Tetragonal Sr2CoTeO6 from first principles

This crystal was built from Sr2CuTeO6 (I4/m) by replacing Cu by Co.

How was it computed?
VASP relaxed the cell in PBEsol, with PBE PAW potentials (O, Co, Sr_sv, Te), a 520 eV cutoff, Gaussian smearing of 0.1 eV. A copy was also relaxed with the machine-learned potential MACE-MPA-0.

Computing times, on virtual CPUs of a shared server
Method | k-points | One run
PBEsol (VASP) | 8×8×8 | 3 min on 8 CPUs
MACE-MPA-0 | n/a | under 1 s on 1 CPU
One run is the wall time to compute the 10-atom cell from scratch, at fixed geometry with those k-points, plus any analysis of its bands, orbitals and charges, which differs between methods.

The density of states is a broadened average over interpolated bands, and can be 20% or more from the value at the Fermi level itself. PBEsol often misses the gap of magnetic compounds like this one. The spins were started parallel, and another order may lie lower.

Where are the atoms?
The crystal is tetragonal, I4/m (No. 87), with a = 5.554 Å, c = 8.029 Å. Its sites are O 8h (0.209, 0.302, 0), 4e (0, 0, 0.256); Co 2a (0, 0, 0); Sr 4d (0, 1/2, 1/4); Te 2b (0, 0, 1/2).

What is known of its stability?
At 0 K, MACE-MPA-0 finds it unstable, with imaginary vibration at the zone centre (down to 52i cm⁻¹).

What does the calculation predict?
Method | Formation energy (eV/atom) | Spin moment per atom (μB) | Volume per atom (Å³) | Density of states at E_F (states/eV per atom)
PBEsol | −1.946 | 0.30 | 12.38 | 0.59
MACE-MPA-0 | n/a | n/a | 13.17 | n/a

It has no band gap in PBEsol, and the states at the Fermi level are mainly Co d.